Trigonal SrZnSSe from first principles

SrZnSSe was built from SrCaSSe (R3m) by replacing Ca by Zn.

Method
PBEsol: plane-wave DFT (VASP), gave the structure
HSE06: hybrid DFT (VASP), relaxed for itself
MACE-MPA-0: machine-learned potential, relaxed for itself
r2SCAN: meta-GGA DFT (VASP), relaxed for itself

Computing times, on virtual CPUs of a shared Intel Xeon server
Method | k-points | One run
PBEsol (VASP) | 7×7×7 | 37 s on 1 CPU
r2SCAN (VASP) | 7×7×7 | 2.1 min on 1 CPU
SCAN+rVV10 (VASP) | 7×7×7 | 2.9 min on 1 CPU
B1WC (VASP) | 4×4×4 | 2.5 min on 4 CPUs
HSE06 (VASP) | 4×4×4 | 1.9 min on 6 CPUs
MACE-MPA-0 | n/a | under 1 s on 1 CPU
One run is the wall time to compute the 4-atom cell from scratch, at fixed geometry with those k-points, plus any analysis of its bands, orbitals and charges, which differs between methods. Semilocal runs correct the energies, forces and stresses of B1WC (VASP) and HSE06 (VASP) for a coarse k-mesh, and a single run's time leaves them out.

A machine-learned potential finds that this structure, once disturbed, distorts and gains at least 127 meV per atom. The formation energy's elemental references include the S8 molecule. The HSE06 k-mesh is coarse, which can put its gap about 0.05 eV off.

Structure
The crystal is trigonal (R3m). Its primitive cell in POSCAR format:
SrZnSSe
1.0
1.9984 3.4614 0
-1.9984 3.4614 0
0 -2.3076 6.4307
S Zn Se Sr
1 1 1 1
Direct
0.241 0.241 0.723
0.5041 0.5041 0.5122
0.7692 0.7692 0.3074
0.9983 0.9983 0.9949

Sr has 3 S at 2.90 and 3 Se at 3.06 Å; Zn has 3 S at 2.68 and 3 Se at 2.66 Å.

Stability
At 0 K, PBEsol finds it unstable against strain.

Properties
Property | PBEsol | HSE06 | MACE-MPA-0 | r2SCAN
Band gap (eV) | 1.64 | 2.69 | n/a | 2.27
Formation energy (eV/atom) | −1.194 | −1.328 | −1.177 | −1.390
Volume per atom (Å³) | 22.24 | 22.93 | 23.40 | 22.94
Mean static permittivity | 33.8 | n/a | n/a | n/a
Harmonic-mean electron mass (m_e) | 0.150 | 0.177 | n/a | 0.185
Harmonic-mean hole mass (m_e) | 0.38 | 0.47 | n/a | 0.49
Long-wavelength refractive index | 2.73 | n/a | n/a | n/a
Highest TO phonon at Γ (cm⁻¹) | 234 | n/a | 231 | n/a

In PBEsol the gap is direct; the valence edge is mainly S p and Se p; the conduction edge is mainly Zn s and S s.